Relaxed structures: InGaAl2O6

One point defect at a time was put into InGaAl2O6: O vacancy (next to 1 Al and 2 Ga); Al vacancy (6-fold site). The perfect cell has 30 atoms. Its lattice was held, and the atoms relaxed.

A neutral O vacancy (next to 1 Al and 2 Ga) in InGaAl2O6 (Cm), 30-atom cell, relaxed in PBEsol (VASP):
29
Lattice="-5.8576 0.0007 3.0739 4.4733 6.0139 1.5369 -1.3843 6.0146 -4.6108" pbc="T T T"
In 0.049 7.918 -3.066
O -2.918 6.061 -2.975
O -1.614 4.2 -1.488
Al 0.067 4.833 -1.545
O -1.358 8.112 -1.529
O -4.305 8.245 -1.546
O 1.569 8.253 -1.532
Al 1.715 10.206 -1.514
Ga -2.846 7.003 -1.299
O 2.93 6.055 -0.095
Ga -1.424 0.929 0.001
O 0.03 2.039 -0.002
O -2.897 2.105 0.003
Al -2.75 3.96 -0.003
O 0.09 5.744 -0.013
O -5.718 5.771 0.007
In 0.076 7.864 -0.019
O -3.009 10.246 0.014
Al -1.318 10.839 0.019
O 0.349 10.085 0.077
Ga -2.841 6.987 1.296
In -4.419 1.819 1.545
O -4.146 4.05 1.473
O 1.695 4.094 1.521
O -1.637 4.207 1.477
Al 0.041 4.836 1.525
O -1.327 8.048 1.529
Al -2.775 4.186 3.059
O 0.097 5.708 3.08

A neutral Al vacancy (6-fold site) in InGaAl2O6 (Cm), 30-atom cell, spin-polarized, relaxed in PBEsol (VASP):
29
Lattice="-5.8576 0.0007 3.0739 4.4733 6.0139 1.5369 -1.3843 6.0146 -4.6108" pbc="T T T"
O -0.132 5.76 -3.065
In 0.068 7.973 -3.06
O -2.881 6.038 -3.032
O 1.474 7.911 -1.562
O -4.331 8.188 -1.581
Al 0.103 4.902 -1.494
Ga -2.833 7.102 -1.537
O -1.396 8.251 -1.519
O -1.382 3.939 -1.198
O -4.215 4.055 -1.204
O -2.799 10.01 -0.364
Ga -1.5 0.999 0.031
O 0.012 2.025 0
Al -2.799 4.155 0.028
O 0.073 5.869 0.002
O -2.883 6.032 -0.049
O 3.006 6.012 0.037
In 0.103 7.99 -0.008
Al -1.269 10.854 0.01
O -2.915 2.18 0.062
O 1.58 4.037 1.199
In -4.456 1.882 1.526
O -4.146 4.103 1.528
O -1.626 4.219 1.534
Al 0.039 4.863 1.489
Ga -2.831 6.988 1.534
O -1.348 8.023 1.524
Al -2.844 4.147 3.03
O 0.273 5.745 3.065
